Relaxed structures: Ge5Si9

The amount of Sb in Ge5Si9 was varied, by putting it in place of one Si atom (site 6 of 9) in cells of 42 and 14 atoms. In each cell the atoms and the lattice relaxed.

Sb substituting for Si (site 6 of 9) in Ge5Si9 (R3m), 3.7% Sb, relaxed in PBE:
42
Lattice="5.931 0.0002 3.4168 -0.0064 -0.0002 6.8448 -1.9806 -22.5656 1.1435" pbc="T T T"
Si -0.001 -20.879 2.285
Ge 0 -13.843 2.287
Ge 0.007 -11.356 2.286
Si -0.032 -3.91 2.265
Si -0.011 -1.555 2.276
Si 1.975 -17.02 3.421
Si 1.974 -14.657 3.421
Sb 1.97 -7.236 3.423
Ge 1.977 -4.561 3.419
Si -0.007 -20.128 4.565
Si 3.95 -20.135 4.561
Si -0.005 -17.757 4.564
Si 3.955 -17.764 4.559
Ge -0.018 -10.481 4.571
Ge 3.964 -10.484 4.568
Ge 0 -0.746 4.561
Ge 3.945 -0.744 4.557
Si -0.178 -8.071 4.664
Si 4.12 -8.078 4.658
Si 1.97 -20.879 5.7
Ge 1.969 -13.843 5.697
Ge 1.974 -11.356 5.692
Si 1.972 -3.91 5.737
Si 1.973 -1.555 5.712
Si -0.008 -17.008 6.847
Si 3.948 -17.008 6.841
Si -0.008 -14.643 6.846
Si 3.948 -14.643 6.842
Si 3.943 -7.21 6.839
Ge -0.004 -4.768 6.844
Ge 3.951 -4.768 6.839
Si -0.008 -7.21 6.852
Si 1.969 -8.078 7.789
Si 1.969 -20.135 7.984
Si 1.972 -17.764 7.981
Ge 1.97 -10.484 7.969
Ge 1.969 -0.744 7.991
Si 3.95 -20.878 9.122
Ge 3.939 -13.844 9.128
Ge 3.942 -11.354 9.126
Si 3.981 -3.911 9.103
Si 3.956 -1.554 9.118

Sb substituting for Si (site 6 of 9) in Ge5Si9 (R3m), 11.1% Sb, relaxed in PBE:
14
Lattice="1.9812 0 3.4316 3.9497 -0.0948 0.0074 -0.5536 23.3261 2.6074" pbc="T T T"
Ge 1.945 8.838 1.165
Si 1.772 1.787 1.265
Sb 0.112 15.944 2.223
Si 3.901 8.001 2.323
Si 3.845 5.635 2.356
Ge 2.973 18.653 2.859
Ge 2.009 12.232 3.416
Si 2.061 14.644 3.386
Si 5.745 2.475 3.546
Si 1.852 4.942 3.506
Ge 1.184 22.679 3.892
Ge 3.964 11.327 4.575
Si 3.141 21.835 5.05
Si 3.002 19.481 5.13
